Relaxed structures: HfZr2NbO8

Biaxial strain was applied to HfZr2NbO8 in the (110) plane. Positive strain is tensile. The atoms and the rest of the lattice relaxed, so that the only stress is the imposed one.

HfZr2NbO8 (P-4m2), -1.5% biaxial strain in the (110) plane, relaxed in PBEsol (Quantum ESPRESSO):
{"group": "C222", "cell": {"a": 4.966, "b": 5.079, "c": 10.068}, "sites": [["Hf", "2b", 0, 0.5, 0], ["Nb", "2c", 0, 0.5, 0.5], ["O", "4k", 0.25, 0.25, 0.1462], ["O", "4k", 0.25, 0.25, 0.3998], ["O", "4k", 0.25, 0.25, 0.6413], ["O", "4k", 0.25, 0.25, 0.8954], ["Zr", "4i", 0, 0, 0.2523]]}

HfZr2NbO8 (P-4m2), +1.5% biaxial strain in the (110) plane, relaxed in PBEsol (Quantum ESPRESSO):
{"group": "C222", "cell": {"a": 5.004, "b": 5.117, "c": 10.374}, "sites": [["Hf", "2b", 0, 0.5, 0], ["Nb", "2c", 0, 0.5, 0.5], ["O", "4k", 0.25, 0.25, 0.0984], ["O", "4k", 0.25, 0.25, 0.3525], ["O", "4k", 0.25, 0.25, 0.5942], ["O", "4k", 0.25, 0.25, 0.8478], ["Zr", "4i", 0, 0, 0.2521]]}

HfZr2NbO8 (P-4m2), +3% biaxial strain in the (110) plane, relaxed in PBEsol (Quantum ESPRESSO):
{"group": "C222", "cell": {"a": 4.966, "b": 5.193, "c": 10.528}, "sites": [["Hf", "2b", 0, 0.5, 0], ["Nb", "2c", 0, 0.5, 0.5], ["O", "4k", 0.25, 0.25, 0.0953], ["O", "4k", 0.25, 0.25, 0.3494], ["O", "4k", 0.25, 0.25, 0.5911], ["O", "4k", 0.25, 0.25, 0.8447], ["Zr", "4i", 0, 0, 0.2521]]}

HfZr2NbO8 (P-4m2), +3% biaxial strain in the (110) plane, other dimensions held, relaxed in PBEsol (Quantum ESPRESSO):
{"group": "C222", "cell": {"a": 5.042, "b": 5.193, "c": 10.528}, "sites": [["Hf", "2b", 0, 0.5, 0], ["Nb", "2c", 0, 0.5, 0.5], ["O", "4k", 0.25, 0.25, 0.0945], ["O", "4k", 0.25, 0.25, 0.3485], ["O", "4k", 0.25, 0.25, 0.5903], ["O", "4k", 0.25, 0.25, 0.8439], ["Zr", "4i", 0, 0, 0.2521]]}
